Relaxed structures: Ta2NbMoCo2

In Ta2NbMoCo2, a fraction x of the Mo atoms was replaced by W. Every composition used one cell of 12 atoms with 2 of these sites, and the atoms and the lattice relaxed.

Ta2NbMoCo2 (Fmm2), relaxed in r2SCAN:
{"group": "Fmm2", "cell": {"a": 4.92, "b": 8.66, "c": 8.427}, "sites": [["Co", "8b", 0.25, 0.25, 0.2506], ["Mo", "4a", 0, 0, 0.8403], ["Nb", "4a", 0, 0, 0.1579], ["Ta", "8c", 0, 0.161, 0.5003]]}

Ta2NbMoCo2 (Fmm2), relaxed in PBEsol:
{"group": "Fmm2", "cell": {"a": 4.876, "b": 8.6, "c": 8.415}, "sites": [["Co", "8b", 0.25, 0.25, 0.2505], ["Mo", "4a", 0, 0, 0.8408], ["Nb", "4a", 0, 0, 0.1579], ["Ta", "8c", 0, 0.1605, 0.5001]]}

Ta2NbMoCo2 (Fmm2), relaxed in r2SCAN+rVV10:
{"group": "Fmm2", "cell": {"a": 4.906, "b": 8.633, "c": 8.409}, "sites": [["Co", "8b", 0.25, 0.25, 0.2506], ["Mo", "4a", 0, 0, 0.8404], ["Nb", "4a", 0, 0, 0.1579], ["Ta", "8c", 0, 0.1609, 0.5003]]}

Ta2NbMoCo2 (Fmm2), relaxed in HSE06:
{"group": "Fmm2", "cell": {"a": 4.944, "b": 8.662, "c": 8.306}, "sites": [["Co", "8b", 0.25, 0.25, 0.2506], ["Mo", "4a", 0, 0, 0.8392], ["Nb", "4a", 0, 0, 0.1578], ["Ta", "8c", 0, 0.1614, 0.5009]]}

Ta4Nb2MoWCo4 (Amm2), relaxed in PBEsol:
{"group": "Amm2", "cell": {"a": 4.873, "b": 8.585, "c": 8.442}, "sites": [["Co", "8f", 0.2499, 0.2497, 0.2506], ["Mo", "2a", 0, 0, 0.8411], ["Nb", "2a", 0, 0, 0.1567], ["Nb", "2b", 0.5, 0, 0.6598], ["Ta", "4d", 0, 0.1597, 0.4998], ["Ta", "4e", 0.5, 0.1612, 0.0005], ["W", "2b", 0.5, 0, 0.3393]]}

Ta4Nb2MoWCo4 (Amm2), relaxed in r2SCAN+rVV10:
{"group": "Amm2", "cell": {"a": 4.901, "b": 8.613, "c": 8.438}, "sites": [["Co", "8f", 0.25, 0.2495, 0.2507], ["Mo", "2a", 0, 0, 0.8407], ["Nb", "2a", 0, 0, 0.1568], ["Nb", "2b", 0.5, 0, 0.6598], ["Ta", "4d", 0, 0.1601, 0.4999], ["Ta", "4e", 0.5, 0.1617, 0.0007], ["W", "2b", 0.5, 0, 0.3387]]}

Ta4Nb2MoWCo4 (Amm2), relaxed in HSE06:
{"group": "Amm2", "cell": {"a": 4.939, "b": 8.642, "c": 8.342}, "sites": [["Co", "8f", 0.25, 0.2496, 0.2507], ["Mo", "2a", 0, 0, 0.8396], ["Nb", "2a", 0, 0, 0.1564], ["Nb", "2b", 0.5, 0, 0.6605], ["Ta", "4d", 0, 0.1603, 0.5004], ["Ta", "4e", 0.5, 0.1622, 0.0013], ["W", "2b", 0.5, 0, 0.3373]]}

Ta2NbWCo2 (Fmm2), relaxed in r2SCAN:
{"group": "Fmm2", "cell": {"a": 4.912, "b": 8.617, "c": 8.486}, "sites": [["Co", "8b", 0.25, 0.25, 0.2508], ["Nb", "4a", 0, 0, 0.1587], ["Ta", "8c", 0, 0.161, 0.5003], ["W", "4a", 0, 0, 0.839]]}

Ta2NbWCo2 (Fmm2), relaxed in PBEsol:
{"group": "Fmm2", "cell": {"a": 4.871, "b": 8.569, "c": 8.471}, "sites": [["Co", "8b", 0.25, 0.25, 0.2507], ["Nb", "4a", 0, 0, 0.1587], ["Ta", "8c", 0, 0.1605, 0.5001], ["W", "4a", 0, 0, 0.8396]]}

Ta2NbWCo2 (Fmm2), relaxed in r2SCAN+rVV10:
{"group": "Fmm2", "cell": {"a": 4.897, "b": 8.592, "c": 8.468}, "sites": [["Co", "8b", 0.25, 0.25, 0.2508], ["Nb", "4a", 0, 0, 0.1587], ["Ta", "8c", 0, 0.1608, 0.5003], ["W", "4a", 0, 0, 0.8391]]}

Ta2NbWCo2 (Fmm2), relaxed in HSE06:
{"group": "Fmm2", "cell": {"a": 4.936, "b": 8.619, "c": 8.38}, "sites": [["Co", "8b", 0.25, 0.25, 0.2508], ["Nb", "4a", 0, 0, 0.1591], ["Ta", "8c", 0, 0.1613, 0.5009], ["W", "4a", 0, 0, 0.8377]]}
